Relaxed structures: BaMg2Au2

In BaMg2Au2, one Au atom in 10 was replaced by Li, Ni or Ag. All runs used one cell of 25 atoms, in which the atoms and the lattice relaxed.

BaMg2Au2 (I4/mmm), relaxed in r2SCAN:
{"group": "I4/mmm", "cell": {"a": 4.458, "c": 12.704}, "sites": [["Au", "4e", 0, 0, 0.3799], ["Ba", "2a", 0, 0, 0], ["Mg", "4d", 0, 0.5, 0.25]]}

BaMg2Au2 (I4/mmm), relaxed in r2SCAN+rVV10:
{"group": "I4/mmm", "cell": {"a": 4.434, "c": 12.606}, "sites": [["Au", "4e", 0, 0, 0.3811], ["Ba", "2a", 0, 0, 0], ["Mg", "4d", 0, 0.5, 0.25]]}

BaMg2Au2 (I4/mmm), relaxed in HSE06:
{"group": "I4/mmm", "cell": {"a": 4.483, "c": 12.762}, "sites": [["Au", "4e", 0, 0, 0.3811], ["Ba", "2a", 0, 0, 0], ["Mg", "4d", 0, 0.5, 0.25]]}

Li substituting for Au in BaMg2Au2 (I4/mmm), 1 in 10, relaxed in r2SCAN:
{"group": "I4", "cell": {"a": 10.012, "c": 12.746}, "sites": [["Au", "2a", 0, 0, 0.421], ["Au", "8c", 0.101, 0.3001, 0.9193], ["Au", "8c", 0.1045, 0.3018, 0.678], ["Ba", "2a", 0, 0, 0.7965], ["Ba", "8c", 0.1016, 0.3083, 0.3017], ["Li", "2a", 0, 0, 0.2067], ["Mg", "4b", 0, 0.5, 0.0497], ["Mg", "8c", 0.0986, 0.7987, 0.5497], ["Mg", "8c", 0.1002, 0.7987, 0.0454]]}

Li substituting for Au in BaMg2Au2 (I4/mmm), 1 in 10, relaxed in PBEsol:
{"group": "I4", "cell": {"a": 9.938, "c": 12.531}, "sites": [["Au", "2a", 0, 0, 0.4192], ["Au", "8c", 0.1009, 0.3003, 0.9153], ["Au", "8c", 0.1045, 0.3018, 0.6819], ["Ba", "2a", 0, 0, 0.7967], ["Ba", "8c", 0.1012, 0.3076, 0.3019], ["Li", "2a", 0, 0, 0.2061], ["Mg", "4b", 0, 0.5, 0.0499], ["Mg", "8c", 0.0989, 0.7982, 0.5501], ["Mg", "8c", 0.1002, 0.7986, 0.0453]]}

Li substituting for Au in BaMg2Au2 (I4/mmm), 1 in 10, relaxed in r2SCAN+rVV10:
{"group": "I4", "cell": {"a": 9.959, "c": 12.653}, "sites": [["Au", "2a", 0, 0, 0.4208], ["Au", "8c", 0.101, 0.3001, 0.9178], ["Au", "8c", 0.1044, 0.3019, 0.6793], ["Ba", "2a", 0, 0, 0.7963], ["Ba", "8c", 0.1014, 0.3077, 0.3018], ["Li", "2a", 0, 0, 0.2067], ["Mg", "4b", 0, 0.5, 0.0497], ["Mg", "8c", 0.0989, 0.7985, 0.5499], ["Mg", "8c", 0.1001, 0.7989, 0.0455]]}

Li substituting for Au in BaMg2Au2 (I4/mmm), 1 in 10, relaxed in HSE06:
{"group": "I4", "cell": {"a": 10.074, "c": 12.783}, "sites": [["Au", "2a", 0, 0, 0.4206], ["Au", "8c", 0.1009, 0.2999, 0.918], ["Au", "8c", 0.1046, 0.3018, 0.6793], ["Ba", "2a", 0, 0, 0.7964], ["Ba", "8c", 0.1015, 0.3081, 0.3018], ["Li", "2a", 0, 0, 0.2061], ["Mg", "4b", 0, 0.5, 0.0496], ["Mg", "8c", 0.0988, 0.7984, 0.5498], ["Mg", "8c", 0.1001, 0.7988, 0.0456]]}

Ni substituting for Au in BaMg2Au2 (I4/mmm), 1 in 10, relaxed in r2SCAN:
{"group": "I4", "cell": {"a": 9.992, "c": 12.446}, "sites": [["Au", "2a", 0, 0, 0.406], ["Au", "8c", 0.0995, 0.2984, 0.9202], ["Au", "8c", 0.0997, 0.2993, 0.6792], ["Ba", "2a", 0, 0, 0.8001], ["Ba", "8c", 0.1002, 0.2998, 0.2988], ["Mg", "4b", 0, 0.5, 0.0491], ["Mg", "8c", 0.0967, 0.807, 0.0558], ["Mg", "8c", 0.1004, 0.8019, 0.5476], ["Ni", "2a", 0, 0, 0.1889]]}

Ni substituting for Au in BaMg2Au2 (I4/mmm), 1 in 10, relaxed in PBEsol:
{"group": "I4", "cell": {"a": 9.908, "c": 12.284}, "sites": [["Au", "2a", 0, 0, 0.4046], ["Au", "8c", 0.0993, 0.2982, 0.9171], ["Au", "8c", 0.0994, 0.2993, 0.6825], ["Ba", "2a", 0, 0, 0.8], ["Ba", "8c", 0.0998, 0.2988, 0.2987], ["Mg", "4b", 0, 0.5, 0.049], ["Mg", "8c", 0.0969, 0.8065, 0.0557], ["Mg", "8c", 0.1006, 0.8017, 0.5477], ["Ni", "2a", 0, 0, 0.1903]]}

Ni substituting for Au in BaMg2Au2 (I4/mmm), 1 in 10, relaxed in r2SCAN+rVV10:
{"group": "I4", "cell": {"a": 9.935, "c": 12.37}, "sites": [["Au", "2a", 0, 0, 0.4058], ["Au", "8c", 0.0995, 0.2983, 0.9192], ["Au", "8c", 0.0995, 0.2993, 0.6802], ["Ba", "2a", 0, 0, 0.8], ["Ba", "8c", 0.1002, 0.2997, 0.2989], ["Mg", "4b", 0, 0.5, 0.0491], ["Mg", "8c", 0.0968, 0.8068, 0.0558], ["Mg", "8c", 0.1005, 0.8018, 0.5476], ["Ni", "2a", 0, 0, 0.1895]]}

Ni substituting for Au in BaMg2Au2 (I4/mmm), 1 in 10, relaxed in HSE06:
{"group": "I4", "cell": {"a": 10.047, "c": 12.508}, "sites": [["Au", "2a", 0, 0, 0.4071], ["Au", "8c", 0.0993, 0.2986, 0.9192], ["Au", "8c", 0.0996, 0.2995, 0.6804], ["Ba", "2a", 0, 0, 0.8003], ["Ba", "8c", 0.0997, 0.2987, 0.2989], ["Mg", "4b", 0, 0.5, 0.0492], ["Mg", "8c", 0.0966, 0.8072, 0.0557], ["Mg", "8c", 0.1008, 0.8015, 0.5481], ["Ni", "2a", 0, 0, 0.1854]]}

Ag substituting for Au in BaMg2Au2 (I4/mmm), 1 in 10, relaxed in r2SCAN:
{"group": "I4", "cell": {"a": 9.986, "c": 12.716}, "sites": [["Ag", "2a", 0, 0, 0.1869], ["Au", "2a", 0, 0, 0.4196], ["Au", "8c", 0.1003, 0.2999, 0.9201], ["Au", "8c", 0.1012, 0.3003, 0.6794], ["Ba", "2a", 0, 0, 0.7991], ["Ba", "8c", 0.1009, 0.3028, 0.3007], ["Mg", "4b", 0, 0.5, 0.0501], ["Mg", "8c", 0.0994, 0.7998, 0.5498], ["Mg", "8c", 0.1004, 0.799, 0.0486]]}

Ag substituting for Au in BaMg2Au2 (I4/mmm), 1 in 10, relaxed in PBEsol:
{"group": "I4", "cell": {"a": 9.91, "c": 12.512}, "sites": [["Ag", "2a", 0, 0, 0.1878], ["Au", "2a", 0, 0, 0.4168], ["Au", "8c", 0.1003, 0.3001, 0.9162], ["Au", "8c", 0.1011, 0.3004, 0.6833], ["Ba", "2a", 0, 0, 0.7993], ["Ba", "8c", 0.1006, 0.3022, 0.3008], ["Mg", "4b", 0, 0.5, 0.0502], ["Mg", "8c", 0.0995, 0.7997, 0.5501], ["Mg", "8c", 0.1004, 0.799, 0.0486]]}

Ag substituting for Au in BaMg2Au2 (I4/mmm), 1 in 10, relaxed in r2SCAN+rVV10:
{"group": "I4", "cell": {"a": 9.933, "c": 12.617}, "sites": [["Ag", "2a", 0, 0, 0.1874], ["Au", "2a", 0, 0, 0.419], ["Au", "8c", 0.1003, 0.3, 0.9187], ["Au", "8c", 0.1013, 0.3004, 0.6807], ["Ba", "2a", 0, 0, 0.799], ["Ba", "8c", 0.1008, 0.3026, 0.3007], ["Mg", "4b", 0, 0.5, 0.0501], ["Mg", "8c", 0.0995, 0.7997, 0.5499], ["Mg", "8c", 0.1003, 0.7991, 0.0486]]}

Ag substituting for Au in BaMg2Au2 (I4/mmm), 1 in 10, relaxed in HSE06:
{"group": "I4", "cell": {"a": 10.047, "c": 12.776}, "sites": [["Ag", "2a", 0, 0, 0.1874], ["Au", "2a", 0, 0, 0.4196], ["Au", "8c", 0.1004, 0.3, 0.9188], ["Au", "8c", 0.1015, 0.3005, 0.6806], ["Ba", "2a", 0, 0, 0.799], ["Ba", "8c", 0.1008, 0.3029, 0.3009], ["Mg", "4b", 0, 0.5, 0.0501], ["Mg", "8c", 0.0994, 0.7996, 0.5501], ["Mg", "8c", 0.1005, 0.7987, 0.0481]]}
